Relaxed structures: Ba4Mg3

In Ba4Mg3, one Ba atom in 20 (4-fold site) was replaced by Sr or La. All runs used one cell of 35 atoms, in which the atoms and the lattice relaxed.

Ba4Mg3 (I4/mmm), relaxed in r2SCAN (VASP):
{"group": "I4/mmm", "cell": {"a": 4.267, "c": 35.31}, "sites": [["Ba", "4e", 0, 0, 0.1657], ["Ba", "4e", 0, 0, 0.4378], ["Mg", "2a", 0, 0, 0], ["Mg", "4e", 0, 0, 0.2699]]}

Sr substituting for Ba (4-fold site) in Ba4Mg3 (I4/mmm), 1 in 20, relaxed in r2SCAN (VASP):
{"group": "I4", "cell": {"a": 9.513, "c": 35.247}, "sites": [["Ba", "2a", 0, 0, 0.164], ["Ba", "2a", 0, 0, 0.4339], ["Ba", "2a", 0, 0, 0.765], ["Ba", "8c", 0.0965, 0.3008, 0.6611], ["Ba", "8c", 0.099, 0.3013, 0.5375], ["Ba", "8c", 0.1001, 0.3009, 0.2659], ["Ba", "8c", 0.1004, 0.2973, 0.9355], ["Mg", "2a", 0, 0, 0.3302], ["Mg", "2a", 0, 0, 0.5992], ["Mg", "2a", 0, 0, 0.8697], ["Mg", "8c", 0.0989, 0.2906, 0.099], ["Mg", "8c", 0.0992, 0.3029, 0.3704], ["Mg", "8c", 0.1011, 0.2983, 0.8307], ["Sr", "2a", 0, 0, 0.0377]]}

Sr substituting for Ba (4-fold site) in Ba4Mg3 (I4/mmm), 1 in 20, relaxed in PBEsol (VASP):
{"group": "I4", "cell": {"a": 9.388, "c": 33.592}, "sites": [["Ba", "2a", 0, 0, 0.1653], ["Ba", "2a", 0, 0, 0.4359], ["Ba", "2a", 0, 0, 0.7636], ["Ba", "8c", 0.0976, 0.3006, 0.6628], ["Ba", "8c", 0.0992, 0.3013, 0.5362], ["Ba", "8c", 0.1, 0.2978, 0.9367], ["Ba", "8c", 0.1005, 0.3006, 0.2641], ["Mg", "2a", 0, 0, 0.3289], ["Mg", "2a", 0, 0, 0.5992], ["Mg", "2a", 0, 0, 0.8707], ["Mg", "8c", 0.0992, 0.2929, 0.0993], ["Mg", "8c", 0.0995, 0.3012, 0.3715], ["Mg", "8c", 0.1006, 0.2997, 0.8293], ["Sr", "2a", 0, 0, 0.0366]]}

La substituting for Ba (4-fold site) in Ba4Mg3 (I4/mmm), 1 in 20, relaxed in r2SCAN (VASP):
{"group": "I4", "cell": {"a": 9.499, "c": 34.984}, "sites": [["Ba", "2a", 0, 0, 0.1615], ["Ba", "2a", 0, 0, 0.4335], ["Ba", "2a", 0, 0, 0.7642], ["Ba", "8c", 0.0986, 0.3018, 0.2664], ["Ba", "8c", 0.0989, 0.3016, 0.6603], ["Ba", "8c", 0.1012, 0.2927, 0.9371], ["Ba", "8c", 0.1049, 0.3032, 0.536], ["La", "2a", 0, 0, 0.0435], ["Mg", "2a", 0, 0, 0.3304], ["Mg", "2a", 0, 0, 0.5981], ["Mg", "2a", 0, 0, 0.8699], ["Mg", "8c", 0.0964, 0.3086, 0.3716], ["Mg", "8c", 0.0979, 0.29, 0.0968], ["Mg", "8c", 0.1036, 0.2945, 0.8314]]}

La substituting for Ba (4-fold site) in Ba4Mg3 (I4/mmm), 1 in 20, relaxed in PBEsol (VASP):
{"group": "I4", "cell": {"a": 9.378, "c": 33.205}, "sites": [["Ba", "2a", 0, 0, 0.1629], ["Ba", "2a", 0, 0, 0.4367], ["Ba", "2a", 0, 0, 0.7631], ["Ba", "8c", 0.0978, 0.3018, 0.6617], ["Ba", "8c", 0.0995, 0.2928, 0.9389], ["Ba", "8c", 0.0998, 0.3009, 0.2645], ["Ba", "8c", 0.1028, 0.3034, 0.5348], ["La", "2a", 0, 0, 0.0398], ["Mg", "2a", 0, 0, 0.3296], ["Mg", "2a", 0, 0, 0.5977], ["Mg", "2a", 0, 0, 0.8712], ["Mg", "8c", 0.0974, 0.3039, 0.3731], ["Mg", "8c", 0.0978, 0.2888, 0.0965], ["Mg", "8c", 0.1019, 0.2977, 0.8302]]}
